Computed properties of WPtRh (I4mm)

This crystal was derived from WPtNi (I4mm) by replacing Ni by Rh.

The geometry is from r2SCAN (our DFT code, 500 eV cutoff) under symmetry constraints. Values from the hybrid HSE06 (our DFT code) follow a separate relaxation.

Computing times, on virtual CPUs of a shared AMD EPYC server
Method | k-points | One run
r2SCAN (our DFT code) | 13×13×13 | 66 s on 1 CPU
r2SCAN+rVV10 (our DFT code) | 13×13×13 | 36 s on 1 CPU
HSEsol (our DFT code) | 11×11×11 | 54 s on 6 CPUs
HSE06 (our DFT code) | 11×11×11 | 63 s on 6 CPUs
RPA@r2SCAN (VASP) | n/a | not given
PBEsol+DMFT (w2dynamics) | 20×20×20 | not given
One run is the wall time to compute the 3-atom cell from scratch, at fixed geometry with those k-points, plus any analysis of its bands, orbitals and charges, which differs between methods. The RPA's time for a cell covers about twenty starts of its program, on the primitive cell and several k-meshes, which count as one run. DMFT's k-points and times are for primitive cells, which can have fewer atoms, and one run covers its bands and all the iterations of its loop.

The plasma energy is the unscreened one, from the bands' slopes on the Fermi surface, which was sampled on a fine grid of its own, and not on the k-mesh. It is not the plasmon's energy, which is shifted by transitions between bands. Among metals that have been measured, Drude fits to optical data mostly come within 10% of such values for simple and noble metals. They are up to about 40% lower for transition metals and their compounds, and lower still for strongly correlated ones. The mean over directions is a root mean square, and can be far from the value in any one direction: here the values in the basal plane and along c differ by a factor of up to 2.1. Spin-orbit coupling can matter with Pt and W: in tests on metals with 5d elements, it lowered the plasma energy by 5% typically and 17% at most. The resistivity is only the part that phonons cause in a perfect, ordered crystal, by the Boltzmann equation with harmonic phonons and no thermal expansion. In tests, half of 74 compounds measured 1.1 to 2 times r2SCAN's value, or 1.2 to 2.1 times PBEsol's, in part from their defects. A quarter measured more, carbides often several times as much, and a few about a third less than was computed. Spin-orbit coupling is left out, and can matter with Pt or W: in tests with Ta, W, Re, Ir and Pt, leaving it out put the resistivity 4 to 36% low. The mean over directions is the inverse of the mean conductivity, and is near a polycrystal's value. HSE06 tends to make a metal's bands too wide and its moments too large, so a GGA is often nearer to measurement.

The crystal is tetragonal (I4mm). Its primitive cell in extended XYZ format, in Å:
3
Lattice="0 -2.767 0 -2.767 0 0 1.3835 -1.3835 -5.8306" pbc="T T T"
Rh -1.383 -1.384 -1.756
W -1.383 -1.384 -5.787
Pt 0 -2.767 -3.85

Method | Formation energy (eV/atom) | Volume per atom (Å³) | Resistivity from phonons at 300 K (mean over directions), in μΩ cm | Drude plasma energy (mean over directions), in eV
r2SCAN | −0.247 | 14.88 | 12.7 | 6.63
HSE06 | −0.304 | 14.68 | n/a | n/a

It has no band gap in r2SCAN, and the states at the Fermi level are mainly W d and Rh d. It has none in HSEsol or HSE06 either. Dynamical mean-field theory (PBEsol+DMFT in w2dynamics; U = 4.5 eV and J = 0.67 eV on Rh d) describes the paramagnet at 600 K. Such results depend on U and J. The paramagnet is a Fermi liquid. It has a mass enhancement of 1.1 and no large unscreened d moment.

At 0 K, r2SCAN finds no imaginary vibration in a supercell of 375 atoms. The RPA's numerical error is about 5 meV per atom in a crystal with a clear gap and 15 in one without, or at times three times that, so it doesn't resolve smaller differences. In RPA@r2SCAN (VASP), at the r2SCAN geometry, this crystal's formation energy from the elements is −0.235 eV/atom.